Relaxed structures: Zn2AlNS2

In Zn2AlNS2, every Zn atom was replaced by Ca or Cd. Each began in the structure of Zn2AlNS2, and the atoms and the lattice relaxed within its symmetry.

Zn2AlNS2 (Cmc21), relaxed in HSE06 (VASP):
{"group": "Cmc2_1", "cell": {"a": 10.942, "b": 6.225, "c": 5.728}, "sites": [["Al", "4a", 0, 0.3792, 0.957], ["N", "4a", 0, 0.3691, 0.6316], ["S", "8b", 0.1578, 0.175, 0.1074], ["Zn", "8b", 0.1422, 0.1962, 0.5195]]}

Ca2AlNS2 (Cmc21), relaxed in PBEsol (VASP):
{"group": "Cmc2_1", "cell": {"a": 13.33, "b": 6.653, "c": 5.624}, "sites": [["Al", "4a", 0, 0.3906, 0.962], ["Ca", "8b", 0.1459, 0.2123, 0.5596], ["N", "4a", 0, 0.3792, 0.6362], ["S", "8b", 0.1462, 0.2082, 0.0625]]}

Ca2AlNS2 (Cmc21), relaxed in r2SCAN (VASP):
{"group": "Cmc2_1", "cell": {"a": 13.398, "b": 6.706, "c": 5.665}, "sites": [["Al", "4a", 0, 0.3914, 0.9618], ["Ca", "8b", 0.1457, 0.213, 0.5592], ["N", "4a", 0, 0.3836, 0.6391], ["S", "8b", 0.1452, 0.2086, 0.0616]]}

Cd2AlNS2 (Cmc21), relaxed in PBEsol (VASP):
{"group": "Cmc2_1", "cell": {"a": 11.757, "b": 6.587, "c": 5.859}, "sites": [["Al", "4a", 0, 0.3826, 0.9628], ["Cd", "8b", 0.1433, 0.199, 0.528], ["N", "4a", 0, 0.3882, 0.6455], ["S", "8b", 0.1509, 0.1849, 0.089]]}

Cd2AlNS2 (Cmc21), relaxed in r2SCAN (VASP):
{"group": "Cmc2_1", "cell": {"a": 11.882, "b": 6.63, "c": 5.851}, "sites": [["Al", "4a", 0, 0.3837, 0.9631], ["Cd", "8b", 0.1431, 0.1991, 0.5308], ["N", "4a", 0, 0.3899, 0.6462], ["S", "8b", 0.15, 0.1873, 0.0857]]}

Cd2AlNS2 (Cmc21), held on the lattice of Zn2AlNS2, relaxed in HSE06 (VASP):
{"group": "Cmc2_1", "cell": {"a": 10.942, "b": 6.224, "c": 5.728}, "sites": [["Al", "4a", 0, 0.3745, 0.9659], ["Cd", "8b", 0.143, 0.2097, 0.5186], ["N", "4a", 0, 0.3996, 0.6563], ["S", "8b", 0.1507, 0.1727, 0.0915]]}

Cd2AlNS2 (Cmc21), held on the lattice of Zn2AlNS2, relaxed in PBEsol (VASP):
{"group": "Cmc2_1", "cell": {"a": 10.831, "b": 6.177, "c": 5.723}, "sites": [["Al", "4a", 0, 0.3667, 0.969], ["Cd", "8b", 0.1424, 0.219, 0.5131], ["N", "4a", 0, 0.4056, 0.6608], ["S", "8b", 0.1516, 0.1626, 0.0932]]}

Cd2AlNS2 (Cmc21), held on the lattice of Zn2AlNS2, relaxed in r2SCAN (VASP):
{"group": "Cmc2_1", "cell": {"a": 10.891, "b": 6.202, "c": 5.727}, "sites": [["Al", "4a", 0, 0.3697, 0.9692], ["Cd", "8b", 0.1418, 0.2151, 0.5154], ["N", "4a", 0, 0.405, 0.6613], ["S", "8b", 0.1514, 0.1678, 0.0906]]}
